Crystal record: V3Ta2MoC6 (P4mm)

V3Ta2MoC6 was built from V3Ta2NbC6 (P4mm; itself made from TaC by substitution) by replacing Nb by Mo.

How was it computed?
r2SCAN: meta-GGA DFT (our DFT code), gave the structure
HSE06: hybrid DFT (our DFT code), relaxed for itself
PBEsol: plane-wave DFT (our DFT code), relaxed for itself

Computing times, on virtual CPUs of a shared AMD EPYC server
Method | k-points | One run
r2SCAN (our DFT code) | 10×10×3 | 57 s on 1 CPU
r2SCAN (VASP) | 10×10×3 | not given
PBEsol (our DFT code) | 10×10×3 | 35 s on 1 CPU
r2SCAN+SOC (our DFT code) | 10×10×3 | 85 s on 2 CPUs
OFR2 (VASP) | 10×10×3 | not given
HSE06 (our DFT code) | 10×10×3 | 74 s on 6 CPUs
HSE12 (our DFT code) | 10×10×3 | 75 s on 6 CPUs
PBEsol+DMFT (w2dynamics) | 12×12×4 | not given
One run is the wall time to compute the 12-atom cell from scratch, at fixed geometry with those k-points, plus any analysis of its bands, orbitals and charges, which differs between methods. DMFT's k-points and times are for primitive cells, which can have fewer atoms, and one run covers its bands and all the iterations of its loop.

The formation energy's elemental references include diamond-cubic C. HSE06 tends to make a metal's bands too wide and its moments too large, so a GGA is often nearer to measurement. The density of states is a broadened average over interpolated bands, and can be 20% or more from the value at the Fermi level itself.

Where are the atoms?
The crystal is tetragonal (P4mm). Its primitive cell in fractional coordinates:
a, b, c = 3.05, 3.05, 12.964 Å; α, β, γ = 90°, 90°, 90°
C 0 0 0.1645
C 0.5 0.5 0.3311
C 0 0 0.5045
C 0.5 0.5 0.6722
C 0 0 0.8299
C 0.5 0.5 0.9984
V 0.5 0.5 0.1697
V 0 0 0.6753
V 0.5 0.5 0.8256
Mo 0 0 0.3235
Ta 0 0 0.9974
Ta 0.5 0.5 0.508

What is known of its stability?
At 0 K, PBEsol finds an imaginary vibration in a supercell of 384 atoms, which may only come from too few k-points.

What does the calculation predict?
Property | r2SCAN | HSE06 | PBEsol
Formation energy (eV/atom) | −0.504 | −0.464 | −0.449
Volume per atom (Å³) | 10.05 | 9.87 | 9.86
Bulk modulus (GPa) | n/a | n/a | 325
Density of states within 0.4 eV of E_F (states/eV per atom) | 0.47 | 0.35 | 0.49
Shear modulus (GPa) | n/a | n/a | 213
Debye temperature from elasticity (K) | n/a | n/a | 725

It has no band gap in r2SCAN, and the states at the Fermi level are mainly V d. It has none in HSE06 or HSE12 either. The machine-learned potential SevenNet-0 disagrees on the shear modulus, giving 59 GPa. Dynamical mean-field theory (PBEsol+DMFT in w2dynamics; U = 3.2 eV and J = 0.53 eV on Mo d; U = 4.9 eV and J = 0.64 eV on V d) describes the paramagnet at 600 K. Such results depend on U and J. The paramagnet is a Fermi liquid. It has a mass enhancement of 1.2 and no large unscreened d moment.